Monoclinic Y4Te3S4 from first principles

The starting structure is a calculated one, made by putting other elements into a structure from the Materials Project or the Crystallography Open Database and relaxing it with the learned potential PET-OMat.

How was it computed?
Our DFT code relaxed the cell in r2SCAN, with our DFT code's soft PAW datasets, plane waves to 500 eV, Gaussian smearing of 0.02 eV. That geometry also served for the hybrid HSE06 (VASP).

Computing times, on virtual CPUs of a shared AMD EPYC server
Method | k-points | One run
r2SCAN (our DFT code) | 4×4×4 | 66 s on 1 CPU
OFR2 (VASP) | 4×4×4 | not given
LAK (VASP) | 4×4×4 | not given
HSE06 (VASP) | 2×2×2 | not given
HISS (our DFT code) | 2×2×2 | 56 s on 1 CPU
One run is the wall time to compute the 11-atom cell from scratch, at fixed geometry with those k-points, plus any analysis of its bands, orbitals and charges, which differs between methods.

Spin-orbit coupling is left out of the properties listed below, though the crystal holds Te. The formation energy's elemental references include the S8 molecule.

Where are the atoms?
The crystal is monoclinic (C2/m). Its primitive cell in JSON:
{"lattice_angstrom": [[3.3728, -6.9411, 0.0012], [3.3728, 6.9411, 0.0012], [-1.5322, 0.0, 6.5596]], "species": ["S", "S", "S", "S", "Y", "Y", "Y", "Y", "Te", "Te", "Te"], "fractional": [[0.7179, 0.2821, 0.0], [0.2821, 0.7179, 0.0], [0.7873, 0.2127, 0.5], [0.2127, 0.7873, 0.5], [0.9015, 0.5793, 0.7447], [0.0985, 0.4207, 0.2553], [0.4207, 0.0985, 0.2553], [0.5793, 0.9015, 0.7447], [0.0, 0.0, 0.0], [0.3685, 0.3685, 0.6334], [0.6315, 0.6315, 0.3666]]}

What is known of its stability?
At 0 K, r2SCAN finds a vibration that is very soft or unstable.

What does the calculation predict?
Property | Method and value
Band gap (eV) | r2SCAN gives 1.72, HSE06 gives 2.16
Formation energy (eV/atom) | r2SCAN gives −2.013
Volume per atom (Å³) | r2SCAN gives 27.92

In r2SCAN the gap is nearly direct; the valence edge is mainly Te p; the conduction edge is mainly Te p and Y d. Local-orbital LDA in the program CP2K disagrees on the volume per atom, giving 25.80 Å³.